Relaxed structures: Ga3Al3B2P8

In Ga3Al3B2P8, one P atom in 24 (site 1 of 8) was replaced by N, As or Se. All runs used one cell of 48 atoms, in which the atoms and the lattice relaxed.

N substituting for P (site 1 of 8) in Ga3Al3B2P8 (R3m), 1 in 24, relaxed in r2SCAN:
48
Lattice="5.7123 -3.298 -0.071 -5.6909 -3.2609 0.0355 2.138 -1.2344 -24.2056" pbc="T T T"
B 4.141 -4.518 -23.965
B 2.183 -1.315 -23.93
B 1.133 -5.019 -23.765
N 1.195 -5.054 -22.394
P 4.409 -4.107 -22.085
P 1.96 -1.752 -22.049
B 6.016 -4.888 -21.311
B 3.44 -2.754 -21.276
B 1.577 -5.275 -21.202
P 1.871 -5.444 -19.374
P 3.827 -2.27 -19.448
P 0.078 -2.167 -19.413
Al -1.86 -3.29 -18.701
Al 5.692 -3.336 -18.532
Al 1.934 -3.249 -18.496
P -1.87 -3.284 -16.297
P 0.043 -6.568 -16.164
P 1.93 -3.3 -16.164
Al 0.007 -4.368 -15.367
Al 3.839 -4.43 -15.404
Al -3.736 -4.358 -15.333
P 3.858 -4.422 -13.05
P -3.734 -4.379 -12.979
P 0.048 -4.392 -13.016
Ga 1.958 -5.495 -12.204
Ga 0.058 -2.211 -12.172
Ga 3.855 -2.231 -12.208
P 1.977 -5.506 -9.861
P 3.879 -2.24 -9.867
P 0.078 -2.227 -9.832
Ga 5.78 -3.346 -9.06
Ga -1.824 -3.311 -9.006
Ga 1.987 -3.32 -9.024
P 5.795 -3.364 -6.717
P -1.802 -3.324 -6.664
P 2.01 -3.324 -6.681
Ga 3.896 -4.452 -5.865
Ga 0.112 -4.429 -5.894
Ga -3.689 -4.397 -5.794
P 0.156 -4.455 -3.566
P 3.906 -4.483 -3.507
P -3.656 -4.389 -3.436
Al -1.731 -5.531 -2.733
Al 0.145 -2.282 -2.733
Al 1.996 -5.517 -2.555
P 4.07 -2.374 -0.411
P 0.29 -2.326 -0.375
P 1.87 -5.444 -0.187

N substituting for P (site 1 of 8) in Ga3Al3B2P8 (R3m), 1 in 24, relaxed in PBEsol:
48
Lattice="5.6956 -3.2884 -0.0688 -5.6695 -3.2432 0.0344 2.125 -1.2269 -24.1828" pbc="T T T"
B 4.131 -4.492 -23.949
B 2.167 -1.317 -23.915
B 1.118 -4.99 -23.756
N 1.206 -5.04 -22.386
P 4.386 -4.097 -22.067
P 1.952 -1.735 -22.032
B 5.991 -4.86 -21.292
B 3.417 -2.743 -21.257
B 1.617 -5.278 -21.196
P 1.875 -5.427 -19.36
P 3.825 -2.263 -19.444
P 0.084 -2.166 -19.409
Al -1.849 -3.277 -18.686
Al 5.68 -3.334 -18.515
Al 1.939 -3.237 -18.481
P -1.861 -3.27 -16.292
P 0.048 -6.54 -16.149
P 1.926 -3.288 -16.149
Al 3.829 -4.417 -15.385
Al -3.718 -4.335 -15.316
Al 0.006 -4.348 -15.349
P -3.72 -4.356 -12.965
P 0.048 -4.372 -13.001
P 3.845 -4.405 -13.034
Ga 1.95 -5.47 -12.187
Ga 0.056 -2.199 -12.157
Ga 3.84 -2.223 -12.191
P 3.862 -2.231 -9.855
P 1.968 -5.481 -9.848
P 0.075 -2.214 -9.821
Ga -1.823 -3.292 -8.997
Ga 1.976 -3.303 -9.009
Ga 5.756 -3.333 -9.044
P 5.77 -3.351 -6.705
P -1.802 -3.304 -6.66
P 1.999 -3.306 -6.671
Ga 0.105 -4.405 -5.886
Ga 3.877 -4.432 -5.854
Ga -3.681 -4.369 -5.785
P 0.152 -4.432 -3.561
P 3.885 -4.468 -3.502
P -3.646 -4.359 -3.433
Al -1.732 -5.505 -2.722
Al 0.139 -2.264 -2.722
Al 1.982 -5.489 -2.541
P 4.042 -2.377 -0.398
P 0.291 -2.297 -0.363
P 1.849 -5.412 -0.177

N substituting for P (site 1 of 8) in Ga3Al3B2P8 (R3m), 1 in 24, relaxed in r2SCAN+D3(BJ):
48
Lattice="5.6839 -3.2816 -0.0702 -5.6633 -3.246 0.0351 2.1259 -1.2274 -24.1201" pbc="T T T"
B 4.12 -4.499 -23.884
B 2.174 -1.306 -23.849
B 1.081 -4.968 -23.683
N 1.152 -5.009 -22.312
P 4.377 -4.096 -22.005
P 1.954 -1.731 -21.97
B 5.983 -4.866 -21.236
B 3.424 -2.737 -21.201
B 1.556 -5.242 -21.13
P 3.813 -2.258 -19.379
P 1.862 -5.419 -19.308
P 0.08 -2.162 -19.344
Al -1.851 -3.275 -18.637
Al 5.669 -3.323 -18.463
Al 1.929 -3.236 -18.428
P -1.861 -3.27 -16.244
P 0.044 -6.537 -16.105
P 1.922 -3.285 -16.105
Al 3.822 -4.411 -15.347
Al -3.715 -4.338 -15.277
Al 0.006 -4.347 -15.311
P 0.048 -4.372 -12.97
P 3.84 -4.401 -13.003
P -3.714 -4.359 -12.933
Ga 1.949 -5.469 -12.159
Ga 3.837 -2.221 -12.163
Ga 0.06 -2.201 -12.128
P 1.968 -5.48 -9.826
P 0.079 -2.217 -9.797
P 3.861 -2.23 -9.832
Ga -1.814 -3.297 -8.974
Ga 1.978 -3.305 -8.992
Ga 5.753 -3.33 -9.027
P 2.001 -3.308 -6.659
P 5.767 -3.349 -6.694
P -1.792 -3.309 -6.641
Ga 0.114 -4.409 -5.871
Ga -3.67 -4.377 -5.774
Ga 3.877 -4.431 -5.844
P 0.159 -4.435 -3.551
P 3.886 -4.462 -3.497
P -3.639 -4.369 -3.427
Al -1.724 -5.504 -2.724
Al 0.143 -2.271 -2.724
Al 1.991 -5.493 -2.543
P 4.041 -2.356 -0.41
P 0.278 -2.31 -0.375
P 1.878 -5.428 -0.182

As substituting for P (site 1 of 8) in Ga3Al3B2P8 (R3m), 1 in 24, relaxed in r2SCAN:
48
Lattice="5.5757 -3.2192 0.0001 -5.5757 -3.2192 0 1.8583 -1.0729 -24.5002" pbc="T T T"
B 0 -4.292 -24.277
B 3.717 -4.292 -24.197
B 1.859 -1.073 -24.197
As -0.001 -4.292 -22.236
P 3.717 -4.292 -22.237
P 1.858 -1.073 -22.237
B 1.933 -5.408 -21.606
B 3.642 -2.189 -21.606
B 0 -2.059 -21.606
P 1.871 -5.372 -19.631
P 3.704 -2.153 -19.631
P 0 -2.131 -19.631
Al -1.852 -3.223 -18.75
Al 0 -6.43 -18.75
Al 1.851 -3.223 -18.75
P 0 -6.433 -16.392
P -1.854 -3.222 -16.392
P 1.854 -3.221 -16.392
Al 0 -4.292 -15.51
Al 3.717 -4.292 -15.523
Al 1.858 -1.073 -15.523
P 0 -4.292 -13.155
P 3.717 -4.292 -13.163
P 1.859 -1.073 -13.163
Ga 1.86 -5.366 -12.301
Ga 0 -2.144 -12.301
Ga 3.716 -2.147 -12.301
P 1.859 -5.365 -9.956
P 0 -2.145 -9.956
P 3.717 -2.147 -9.956
Ga -1.858 -3.219 -9.107
Ga 1.858 -3.219 -9.104
Ga 5.576 -3.219 -9.104
P -1.859 -3.219 -6.762
P 1.858 -3.219 -6.758
P 5.576 -3.219 -6.758
Ga -3.716 -4.291 -5.907
Ga -0.002 -4.291 -5.907
Ga 3.717 -4.294 -5.907
P -3.713 -4.29 -3.56
P -0.004 -4.29 -3.559
P 3.717 -4.297 -3.56
Al 1.852 -5.362 -2.697
Al 3.717 -2.153 -2.697
Al 0.006 -2.143 -2.697
P 1.856 -5.364 -0.323
P 0.003 -2.145 -0.324
P 3.717 -2.15 -0.324

As substituting for P (site 1 of 8) in Ga3Al3B2P8 (R3m), 1 in 24, relaxed in PBEsol:
48
Lattice="5.5509 -3.2048 -0.0003 -5.5512 -3.2053 0.0002 1.8514 -1.0689 -24.4841" pbc="T T T"
B 0.001 -4.274 -24.262
B 3.702 -4.274 -24.182
B 1.852 -1.07 -24.181
As -0.001 -4.273 -22.223
P 3.703 -4.273 -22.224
P 1.851 -1.07 -22.224
B 1.929 -5.387 -21.614
B 3.624 -2.182 -21.607
B 0.001 -2.047 -21.607
P 1.865 -5.35 -19.644
P 0.001 -2.121 -19.639
P 3.687 -2.145 -19.639
Al 0.001 -6.401 -18.746
Al -1.842 -3.21 -18.747
Al 1.843 -3.211 -18.746
P 0 -6.405 -16.393
P -1.845 -3.208 -16.394
P 1.846 -3.208 -16.393
Al 0.001 -4.274 -15.499
Al 3.701 -4.274 -15.515
Al 1.851 -1.069 -15.514
P 3.701 -4.274 -13.158
P 1.851 -1.069 -13.157
P 0 -4.274 -13.146
Ga 1.853 -5.343 -12.288
Ga 0.001 -2.135 -12.288
Ga 3.699 -2.139 -12.288
P 1.851 -5.342 -9.95
P 0.001 -2.136 -9.95
P 3.7 -2.138 -9.95
Ga -1.85 -3.206 -9.094
Ga 1.85 -3.206 -9.09
Ga 5.551 -3.205 -9.091
P -1.85 -3.205 -6.756
P 1.85 -3.205 -6.751
P 5.551 -3.205 -6.751
Ga -3.699 -4.273 -5.895
Ga -0.002 -4.273 -5.894
Ga 3.701 -4.275 -5.895
P -3.696 -4.271 -3.554
P -0.005 -4.271 -3.553
P 3.701 -4.279 -3.554
Al 1.844 -5.338 -2.675
Al 0.007 -2.133 -2.676
Al 3.701 -2.145 -2.676
P 1.847 -5.34 -0.302
P 0.003 -2.136 -0.304
P 3.701 -2.14 -0.304

As substituting for P (site 1 of 8) in Ga3Al3B2P8 (R3m), 1 in 24, relaxed in r2SCAN+D3(BJ):
48
Lattice="5.5511 -3.205 0.0001 -5.5512 -3.2051 0 1.8502 -1.0682 -24.414" pbc="T T T"
B -0.001 -4.273 -24.189
B 3.7 -4.273 -24.112
B 1.85 -1.068 -24.112
As 0 -4.274 -22.154
P 3.701 -4.273 -22.157
P 1.851 -1.069 -22.157
B 1.926 -5.385 -21.531
B 3.625 -2.18 -21.531
B 0 -2.05 -21.532
P 1.863 -5.349 -19.559
P 0 -2.121 -19.559
P 3.687 -2.144 -19.559
Al 0 -6.402 -18.682
Al -1.844 -3.209 -18.682
Al 1.843 -3.209 -18.682
P 0 -6.405 -16.333
P -1.846 -3.207 -16.333
P 1.846 -3.207 -16.333
Al 0 -4.273 -15.453
Al 3.701 -4.273 -15.466
Al 1.85 -1.068 -15.466
P 0 -4.273 -13.107
P 3.701 -4.273 -13.117
P 1.85 -1.068 -13.117
Ga 1.852 -5.343 -12.256
Ga 0 -2.135 -12.257
Ga 3.699 -2.138 -12.257
P 1.85 -5.342 -9.924
P 0 -2.136 -9.925
P 3.7 -2.137 -9.925
Ga -1.85 -3.205 -9.076
Ga 1.85 -3.205 -9.073
Ga 5.551 -3.205 -9.073
P 0 -6.409 -6.738
P -1.851 -3.205 -6.742
P 1.85 -3.205 -6.738
Ga -3.7 -4.273 -5.89
Ga -0.002 -4.273 -5.889
Ga 3.701 -4.275 -5.89
P -3.697 -4.271 -3.55
P 3.701 -4.278 -3.55
P -0.004 -4.271 -3.55
Al 1.844 -5.338 -2.686
Al 0.006 -2.133 -2.686
Al 3.701 -2.144 -2.686
P 1.845 -5.339 -0.321
P 0.004 -2.134 -0.321
P 3.701 -2.142 -0.321

Se substituting for P (site 1 of 8) in Ga3Al3B2P8 (R3m), 1 in 24, spin-polarized, relaxed in r2SCAN:
48
Lattice="5.5895 -3.2271 -0.0095 -5.606 -3.2556 0.0048 1.8944 -1.0937 -24.3714" pbc="T T T"
B 0.105 -4.389 -24.117
B 3.77 -4.317 -24.069
B 1.891 -1.116 -24.064
Se 0.178 -4.431 -22.08
P 3.722 -4.299 -22.108
P 1.852 -1.083 -22.104
B 2.064 -5.52 -21.522
B 5.592 -4.904 -21.434
B 3.312 -2.4 -21.43
P 1.871 -5.409 -19.557
P 3.694 -2.167 -19.549
P -0.008 -2.126 -19.544
Al -0.016 -6.465 -18.681
Al -1.866 -3.251 -18.691
Al 1.843 -3.246 -18.681
P -0.02 -6.469 -16.322
P -1.866 -3.251 -16.331
P 1.844 -3.241 -16.322
Al -3.738 -4.331 -15.469
Al 3.723 -4.316 -15.478
Al -0.011 -4.322 -15.443
P -3.736 -4.334 -13.107
P -0.006 -4.325 -13.09
P 3.727 -4.317 -13.116
Ga 1.866 -5.406 -12.256
Ga 0.006 -2.163 -12.253
Ga 3.734 -2.161 -12.258
P 1.868 -5.407 -9.91
P 0.009 -2.167 -9.907
P 3.739 -2.161 -9.912
Ga 0.002 -6.493 -9.067
Ga -1.853 -3.258 -9.065
Ga 1.876 -3.248 -9.067
P -1.848 -3.261 -6.719
P 1.879 -3.248 -6.72
P 5.611 -3.24 -6.725
Ga -3.714 -4.343 -5.876
Ga 0.02 -4.339 -5.872
Ga 3.746 -4.331 -5.885
P -3.709 -4.34 -3.525
P 0.024 -4.342 -3.52
P 3.746 -4.338 -3.535
Al 1.888 -5.418 -2.65
Al 0.035 -2.176 -2.687
Al 3.76 -2.179 -2.692
P -3.696 -2.194 -0.256
P 0.03 -2.178 -0.318
P 3.759 -2.173 -0.323

Se substituting for P (site 1 of 8) in Ga3Al3B2P8 (R3m), 1 in 24, spin-polarized, relaxed in PBEsol:
48
Lattice="5.5645 -3.2127 -0.0062 -5.5784 -3.2367 0.0031 1.875 -1.0825 -24.3496" pbc="T T T"
B 0.067 -4.344 -24.092
B 3.739 -4.296 -24.05
B 1.876 -1.098 -24.047
Se 0.126 -4.377 -22.05
P 3.702 -4.283 -22.096
P 1.845 -1.072 -22.093
B 2.055 -5.491 -21.516
B 5.569 -4.938 -21.449
B 3.347 -2.362 -21.446
P 1.864 -5.381 -19.563
P 3.681 -2.157 -19.553
P -0.006 -2.117 -19.55
Al -0.012 -6.431 -18.674
Al -1.854 -3.234 -18.684
Al 1.835 -3.231 -18.674
P -0.018 -6.435 -16.319
P -1.857 -3.233 -16.329
P 1.835 -3.225 -16.319
Al -3.721 -4.306 -15.456
Al 3.705 -4.294 -15.463
Al -0.011 -4.299 -15.427
P -3.72 -4.309 -13.098
P -0.007 -4.301 -13.077
P 3.708 -4.294 -13.104
Ga 1.856 -5.377 -12.238
Ga 0.003 -2.149 -12.236
Ga 3.712 -2.149 -12.239
P 1.856 -5.376 -9.899
P 0.005 -2.153 -9.897
P 3.717 -2.149 -9.9
Ga -0.001 -6.456 -9.049
Ga -1.849 -3.237 -9.048
Ga 1.862 -3.228 -9.049
P -1.846 -3.239 -6.708
P 1.864 -3.228 -6.709
P 5.578 -3.221 -6.712
Ga -3.704 -4.316 -5.86
Ga 0.012 -4.312 -5.855
Ga 3.722 -4.305 -5.866
P -3.7 -4.313 -3.517
P 0.016 -4.314 -3.51
P 3.721 -4.31 -3.523
Al 0.024 -2.16 -2.66
Al 3.732 -2.162 -2.663
Al 1.872 -5.386 -2.632
P 0.019 -2.162 -0.29
P 3.732 -2.156 -0.293
P -3.689 -2.175 -0.245

Se substituting for P (site 1 of 8) in Ga3Al3B2P8 (R3m), 1 in 24, spin-polarized, relaxed in r2SCAN+D3(BJ):
48
Lattice="5.564 -3.2124 -0.007 -5.5789 -3.2381 0.0035 1.8776 -1.084 -24.2827" pbc="T T T"
B 0.079 -4.352 -24.03
B 3.742 -4.294 -23.984
B 1.875 -1.102 -23.98
Se 0.139 -4.386 -21.995
P 3.704 -4.279 -22.03
P 1.844 -1.076 -22.026
B 2.06 -5.495 -21.44
B 5.568 -4.912 -21.368
B 3.323 -2.374 -21.365
P 1.864 -5.382 -19.484
P 3.678 -2.157 -19.478
P -0.007 -2.116 -19.474
Al -0.015 -6.433 -18.61
Al -1.855 -3.235 -18.621
Al 1.834 -3.23 -18.61
P -0.019 -6.436 -16.263
P -1.858 -3.233 -16.272
P 1.835 -3.224 -16.263
Al -3.722 -4.308 -15.411
Al -0.011 -4.3 -15.383
Al 3.705 -4.295 -15.418
P -3.72 -4.31 -13.06
P 3.708 -4.295 -13.067
P -0.007 -4.302 -13.041
Ga 1.856 -5.378 -12.208
Ga 0.004 -2.15 -12.206
Ga 3.713 -2.149 -12.209
P 1.856 -5.378 -9.873
P 0.006 -2.154 -9.871
P 3.718 -2.149 -9.875
Ga -0.001 -6.458 -9.032
Ga -1.848 -3.239 -9.03
Ga 1.863 -3.23 -9.032
P -1.844 -3.241 -6.695
P 1.866 -3.23 -6.696
P 5.58 -3.222 -6.699
Ga -3.702 -4.318 -5.853
Ga 3.724 -4.307 -5.86
Ga 0.014 -4.314 -5.849
P -3.697 -4.315 -3.514
P 0.018 -4.316 -3.508
P 3.723 -4.312 -3.521
Al 0.028 -2.162 -2.672
Al 3.736 -2.164 -2.675
Al 1.873 -5.388 -2.641
P -3.686 -2.178 -0.262
P 0.023 -2.164 -0.312
P 3.735 -2.159 -0.315
